Relaxed structures: YNi2CuGa4

Films of YNi2CuGa4 with (10-10) faces were cut to different thicknesses. Each has the bulk's composition, and bare surfaces. Indices refer to the conventional cell of the ordered crystal (R-3m). The in-plane lattice was held at the bulk's, and all atoms relaxed.

YNi2CuGa4 (R-3m), relaxed in PBEsol:
{"group": "R-3m", "cell": {"a": 4.052, "c": 25.342}, "sites": [["Cu", "3b", 0, 0, 0.5], ["Ga", "6c", 0, 0, 0.1291], ["Ga", "6c", 0, 0, 0.4018], ["Ni", "6c", 0, 0, 0.234], ["Y", "3a", 0, 0, 0]]}

The (10-10) surface of YNi2CuGa4 (R-3m), 3.5 Å film, relaxed in r2SCAN:
24
Lattice="4.0636 0 0 0 25.6591 0 0 0 15.3393" pbc="T T F"
Ga 2.032 23.167 5.536
Ga 2.032 18.345 5.729
Ga 2.032 4.24 5.893
Cu 2.032 20.808 5.955
Ni 0 22.755 6.817
Ga 2.032 12.2 7.238
Ni 2.032 14.966 7.51
Y 2.032 25.147 7.532
Ni 2.032 5.784 7.644
Ga 0 6.844 7.588
Ga 0 13.796 7.568
Ni 2.032 2.769 7.695
Cu 0 4.277 7.67
Y 0 17.106 7.67
Ga 0 1.709 7.751
Y 2.032 9.066 7.807
Ni 2.032 19.246 7.83
Ga 0 20.417 7.772
Ga 2.032 22.012 8.101
Ni 0 11.457 8.522
Ga 2.032 4.313 9.446
Cu 2.032 13.404 9.384
Ga 2.032 15.867 9.61
Ga 2.032 11.045 9.803

The (10-10) surface of YNi2CuGa4 (R-3m), 3.5 Å film, relaxed in PBEsol:
24
Lattice="4.0515 0 0 0 25.3435 0 0 0 15.3393" pbc="T T F"
Ga 2.026 22.818 5.607
Ga 2.026 18.006 5.769
Ga 2.026 4.19 5.896
Cu 2.026 20.468 6.064
Ni 0 22.449 6.895
Ga 2.026 12.083 7.134
Ni 2.026 14.897 7.421
Ni 2.026 5.735 7.643
Ga 0 6.799 7.58
Ga 0 13.708 7.596
Y 2.026 24.792 7.61
Ni 2.026 2.713 7.696
Cu 0 4.224 7.67
Y 2.026 9 7.729
Y 0 16.896 7.67
Ga 0 20.083 7.743
Ga 0 1.649 7.759
Ni 2.026 18.894 7.918
Ga 2.026 21.709 8.206
Ni 0 11.342 8.445
Cu 2.026 13.323 9.275
Ga 2.026 4.258 9.444
Ga 2.026 15.785 9.571
Ga 2.026 10.974 9.733

The (10-10) surface of YNi2CuGa4 (R-3m), 4.7 Å film, relaxed in r2SCAN:
32
Lattice="4.0636 0 0 0 25.6591 0 0 0 16.509" pbc="T T F"
Ga 2.032 19.106 6.179
Y 0 16.889 6.278
Ga 0 13.907 6.84
Ga 2.032 3.93 6.899
Ga 0 20.496 6.943
Cu 0 2.599 6.979
Ga 0 6.753 6.956
Y 2.032 9.062 6.973
Cu 2.032 21.795 7.082
Ni 2.032 15.012 7.183
Ga 2.032 24.238 7.365
Ni 2.032 1.377 7.812
Ga 2.032 12.399 7.811
Ga 0 0.099 7.854
Ni 0 23.071 7.914
Ni 2.032 6.189 8.105
Ni 0 10.917 8.404
Ni 2.032 19.694 8.595
Ga 0 4.707 8.698
Ni 0 15.729 8.697
Ga 2.032 17.007 8.655
Ga 0 18.527 9.144
Ni 0 2.094 9.326
Cu 0 20.971 9.427
Y 0 8.044 9.536
Cu 2.032 14.507 9.53
Ga 2.032 10.353 9.553
Ga 0 13.176 9.61
Ga 2.032 22.269 9.566
Ga 2.032 3.199 9.669
Y 2.032 0.217 10.231
Ga 0 23.659 10.33

The (10-10) surface of YNi2CuGa4 (R-3m), 4.7 Å film, relaxed in PBEsol:
32
Lattice="4.0515 0 0 0 25.3435 0 0 0 16.509" pbc="T T F"
Ga 2.026 18.856 6.176
Y 0 16.673 6.27
Ga 0 13.696 6.777
Ga 2.026 3.947 6.945
Cu 0 2.628 7.042
Ga 0 6.636 6.981
Y 2.026 8.935 6.979
Ga 0 20.248 6.955
Ni 2.026 14.812 7.127
Cu 2.026 21.538 7.07
Ga 2.026 23.964 7.384
Ga 2.026 12.208 7.688
Ga 0 0.124 7.9
Ni 2.026 1.414 7.856
Ni 0 22.784 7.916
Ni 2.026 6.156 8.201
Ni 0 10.74 8.308
Ga 2.026 16.771 8.609
Ni 2.026 19.455 8.593
Ni 0 15.482 8.653
Ga 0 4.688 8.821
Ga 0 18.275 9.125
Ni 0 2.084 9.381
Cu 0 20.702 9.439
Y 0 7.961 9.53
Ga 2.026 10.259 9.528
Cu 2.026 14.267 9.467
Ga 0 12.949 9.564
Ga 2.026 21.991 9.554
Ga 2.026 3.199 9.732
Y 2.026 0.223 10.239
Ga 0 23.383 10.333

The (10-10) surface of YNi2CuGa4 (R-3m), 5.8 Å film, relaxed in r2SCAN:
40
Lattice="4.0636 0 0 0 25.6591 0 0 0 17.6786" pbc="T T F"
Ga 2.032 24.081 6.208
Ga 2.032 5.552 6.441
Ni 2.032 14.003 6.412
Cu 2.032 21.62 6.461
Ga 2.032 11.501 6.642
Ni 2.032 3.193 6.874
Y 0 16.548 6.909
Ga 2.032 18.816 7.023
Ni 0 23.289 7.197
Ga 0 13.37 7.326
Ga 0 1.963 7.433
Y 2.032 8.473 7.353
Ga 0 20.834 7.416
Cu 0 4.48 7.517
Ni 0 10.976 7.989
Ga 2.032 15.17 8.404
Ga 0 6.799 8.591
Ga 2.032 22.75 8.589
Y 2.032 0 8.839
Ni 2.032 5.286 8.84
Cu 2.032 12.83 8.839
Ni 2.032 20.373 8.838
Ga 2.032 2.909 9.089
Ga 0 18.86 9.087
Ga 2.032 10.489 9.275
Ni 0 14.683 9.69
Cu 0 21.179 10.162
Ga 0 23.696 10.245
Ga 0 4.825 10.263
Y 2.032 17.186 10.325
Ga 0 12.289 10.353
Ni 0 2.37 10.481
Ga 2.032 6.843 10.655
Y 0 9.111 10.77
Ni 2.032 22.466 10.805
Ga 2.032 14.158 11.037
Cu 2.032 4.039 11.217
Ga 2.032 20.107 11.238
Ni 2.032 11.656 11.266
Ga 2.032 1.578 11.471

The (10-10) surface of YNi2CuGa4 (R-3m), 5.8 Å film, relaxed in PBEsol:
40
Lattice="4.0515 0 0 0 25.3435 0 0 0 17.6786" pbc="T T F"
Ga 2.026 23.885 6.226
Ni 2.026 13.866 6.428
Ga 2.026 5.459 6.47
Cu 2.026 21.431 6.47
Ga 2.026 11.364 6.615
Ni 2.026 3.096 6.846
Y 0 16.301 6.89
Ga 2.026 18.516 7.04
Ni 0 23.058 7.226
Y 2.026 8.356 7.327
Ga 0 13.194 7.331
Ga 0 1.859 7.396
Ga 0 20.595 7.405
Cu 0 4.372 7.559
Ni 0 10.805 7.975
Ga 2.026 15.019 8.428
Ga 0 6.725 8.582
Ga 2.026 22.485 8.614
Y 2.026 0 8.839
Cu 2.026 12.672 8.839
Ni 2.026 20.113 8.799
Ni 2.026 5.23 8.88
Ga 2.026 2.859 9.064
Ga 0 18.618 9.096
Ga 2.026 10.324 9.251
Ni 0 14.538 9.703
Cu 0 20.971 10.12
Ga 0 4.749 10.274
Ga 0 12.149 10.347
Ga 0 23.484 10.283
Y 2.026 16.988 10.351
Ni 0 2.285 10.452
Ga 2.026 6.827 10.639
Y 0 9.043 10.788
Ni 2.026 22.248 10.832
Ga 2.026 13.979 11.063
Cu 2.026 3.913 11.209
Ga 2.026 19.885 11.208
Ni 2.026 11.478 11.25
Ga 2.026 1.458 11.453
